Relaxed structures: RhPdZnAl

Hydrostatic pressure was applied to RhPdZnAl. The atoms and the lattice relaxed at each pressure.

RhPdZnAl (P4mm), relaxed in N12 (VASP) (doubtful: it relaxed to a cell whose proportions differ from the given one's by over 8%):
{"group": "P4mm", "cell": {"a": 2.946, "c": 6.277}, "sites": [["Al", "1b", 0.5, 0.5, 0.227], ["Pd", "1a", 0, 0, 0.483], ["Rh", "1a", 0, 0, 0.9997], ["Zn", "1b", 0.5, 0.5, 0.7465]]}

RhPdZnAl (P4mm), relaxed in rSCAN (GPAW):
{"group": "P4mm", "cell": {"a": 3.027, "c": 5.961}, "sites": [["Al", "1b", 0.5, 0.5, 0.2292], ["Pd", "1a", 0, 0, 0.4857], ["Rh", "1a", 0, 0, 0.997], ["Zn", "1b", 0.5, 0.5, 0.7444]]}

RhPdZnAl (P4mm), relaxed in HISS (our DFT code):
{"group": "P4mm", "cell": {"a": 3.01, "c": 5.969}, "sites": [["Al", "1b", 0.5, 0.5, 0.2267], ["Pd", "1a", 0, 0, 0.4834], ["Rh", "1a", 0, 0, 0.9999], ["Zn", "1b", 0.5, 0.5, 0.7463]]}

RhPdZnAl (P4mm), at 3 GPa, relaxed in r2SCAN (our DFT code):
{"group": "P4mm", "cell": {"a": 3.006, "c": 5.925}, "sites": [["Al", "1b", 0.5, 0.5, 0.2294], ["Pd", "1a", 0, 0, 0.4857], ["Rh", "1a", 0, 0, 0.9966], ["Zn", "1b", 0.5, 0.5, 0.7446]]}

RhPdZnAl (P4mm), at 3 GPa, relaxed in PBEsol (our DFT code):
{"group": "P4mm", "cell": {"a": 3.0, "c": 5.887}, "sites": [["Al", "1b", 0.5, 0.5, 0.2301], ["Pd", "1a", 0, 0, 0.4863], ["Rh", "1a", 0, 0, 0.9959], ["Zn", "1b", 0.5, 0.5, 0.744]]}

RhPdZnAl (P4mm), at 3 GPa, relaxed in N12 (VASP):
{"group": "P4mm", "cell": {"a": 2.933, "c": 6.229}, "sites": [["Al", "1b", 0.5, 0.5, 0.2277], ["Pd", "1a", 0, 0, 0.4834], ["Rh", "1a", 0, 0, 0.9989], ["Zn", "1b", 0.5, 0.5, 0.7462]]}

RhPdZnAl (P4mm), at 3 GPa, relaxed in rSCAN (GPAW):
{"group": "P4mm", "cell": {"a": 3.012, "c": 5.928}, "sites": [["Al", "1b", 0.5, 0.5, 0.2296], ["Pd", "1a", 0, 0, 0.486], ["Rh", "1a", 0, 0, 0.9967], ["Zn", "1b", 0.5, 0.5, 0.7441]]}

RhPdZnAl (P4mm), at 3 GPa, relaxed in HSE06 (our DFT code):
{"group": "P4mm", "cell": {"a": 3.005, "c": 5.947}, "sites": [["Al", "1b", 0.5, 0.5, 0.2278], ["Pd", "1a", 0, 0, 0.4836], ["Rh", "1a", 0, 0, 0.9993], ["Zn", "1b", 0.5, 0.5, 0.7456]]}

RhPdZnAl (P4mm), at 3 GPa, relaxed in HISS (our DFT code):
{"group": "P4mm", "cell": {"a": 2.995, "c": 5.936}, "sites": [["Al", "1b", 0.5, 0.5, 0.2272], ["Pd", "1a", 0, 0, 0.4838], ["Rh", "1a", 0, 0, 0.9994], ["Zn", "1b", 0.5, 0.5, 0.7459]]}

RhPdZnAl (P4mm), at 6 GPa, relaxed in r2SCAN (our DFT code):
{"group": "P4mm", "cell": {"a": 2.991, "c": 5.895}, "sites": [["Al", "1b", 0.5, 0.5, 0.2297], ["Pd", "1a", 0, 0, 0.4859], ["Rh", "1a", 0, 0, 0.9963], ["Zn", "1b", 0.5, 0.5, 0.7444]]}

RhPdZnAl (P4mm), at 6 GPa, relaxed in PBEsol (our DFT code):
{"group": "P4mm", "cell": {"a": 2.986, "c": 5.858}, "sites": [["Al", "1b", 0.5, 0.5, 0.2305], ["Pd", "1a", 0, 0, 0.4864], ["Rh", "1a", 0, 0, 0.9956], ["Zn", "1b", 0.5, 0.5, 0.7438]]}

RhPdZnAl (P4mm), at 6 GPa, relaxed in N12 (VASP):
{"group": "P4mm", "cell": {"a": 2.978, "c": 5.927}, "sites": [["Al", "1b", 0.5, 0.5, 0.229], ["Pd", "1a", 0, 0, 0.4855], ["Rh", "1a", 0, 0, 0.996], ["Zn", "1b", 0.5, 0.5, 0.7457]]}

RhPdZnAl (P4mm), at 6 GPa, relaxed in rSCAN (GPAW):
{"group": "P4mm", "cell": {"a": 2.997, "c": 5.897}, "sites": [["Al", "1b", 0.5, 0.5, 0.2299], ["Pd", "1a", 0, 0, 0.4862], ["Rh", "1a", 0, 0, 0.9963], ["Zn", "1b", 0.5, 0.5, 0.7439]]}

RhPdZnAl (P4mm), at 6 GPa, relaxed in HSE06 (our DFT code):
{"group": "P4mm", "cell": {"a": 2.991, "c": 5.915}, "sites": [["Al", "1b", 0.5, 0.5, 0.2282], ["Pd", "1a", 0, 0, 0.4839], ["Rh", "1a", 0, 0, 0.9989], ["Zn", "1b", 0.5, 0.5, 0.7453]]}

RhPdZnAl (P4mm), at 6 GPa, relaxed in HISS (our DFT code):
{"group": "P4mm", "cell": {"a": 2.981, "c": 5.905}, "sites": [["Al", "1b", 0.5, 0.5, 0.2276], ["Pd", "1a", 0, 0, 0.4841], ["Rh", "1a", 0, 0, 0.999], ["Zn", "1b", 0.5, 0.5, 0.7456]]}

RhPdZnAl (P4mm), at 12 GPa, relaxed in r2SCAN (our DFT code):
{"group": "P4mm", "cell": {"a": 2.966, "c": 5.84}, "sites": [["Al", "1b", 0.5, 0.5, 0.2303], ["Pd", "1a", 0, 0, 0.4862], ["Rh", "1a", 0, 0, 0.9958], ["Zn", "1b", 0.5, 0.5, 0.7439]]}

RhPdZnAl (P4mm), at 12 GPa, relaxed in PBEsol (our DFT code):
{"group": "P4mm", "cell": {"a": 2.96, "c": 5.806}, "sites": [["Al", "1b", 0.5, 0.5, 0.231], ["Pd", "1a", 0, 0, 0.4867], ["Rh", "1a", 0, 0, 0.9952], ["Zn", "1b", 0.5, 0.5, 0.7434]]}

RhPdZnAl (P4mm), at 12 GPa, relaxed in LDA (VASP):
{"group": "P4mm", "cell": {"a": 2.944, "c": 5.766}, "sites": [["Al", "1b", 0.5, 0.5, 0.2314], ["Pd", "1a", 0, 0, 0.487], ["Rh", "1a", 0, 0, 0.9948], ["Zn", "1b", 0.5, 0.5, 0.7431]]}

RhPdZnAl (P4mm), at 12 GPa, relaxed in N12 (VASP):
{"group": "P4mm", "cell": {"a": 2.953, "c": 5.865}, "sites": [["Al", "1b", 0.5, 0.5, 0.2298], ["Pd", "1a", 0, 0, 0.486], ["Rh", "1a", 0, 0, 0.9955], ["Zn", "1b", 0.5, 0.5, 0.745]]}

RhPdZnAl (P4mm), at 12 GPa, relaxed in rSCAN (GPAW):
{"group": "P4mm", "cell": {"a": 2.971, "c": 5.843}, "sites": [["Al", "1b", 0.5, 0.5, 0.2305], ["Pd", "1a", 0, 0, 0.4865], ["Rh", "1a", 0, 0, 0.9959], ["Zn", "1b", 0.5, 0.5, 0.7434]]}

RhPdZnAl (P4mm), at 12 GPa, relaxed in HSE06 (our DFT code):
{"group": "P4mm", "cell": {"a": 2.964, "c": 5.857}, "sites": [["Al", "1b", 0.5, 0.5, 0.2289], ["Pd", "1a", 0, 0, 0.4844], ["Rh", "1a", 0, 0, 0.9982], ["Zn", "1b", 0.5, 0.5, 0.7448]]}

RhPdZnAl (P4mm), at 12 GPa, relaxed in HISS (our DFT code):
{"group": "P4mm", "cell": {"a": 2.956, "c": 5.849}, "sites": [["Al", "1b", 0.5, 0.5, 0.2283], ["Pd", "1a", 0, 0, 0.4845], ["Rh", "1a", 0, 0, 0.9983], ["Zn", "1b", 0.5, 0.5, 0.7451]]}
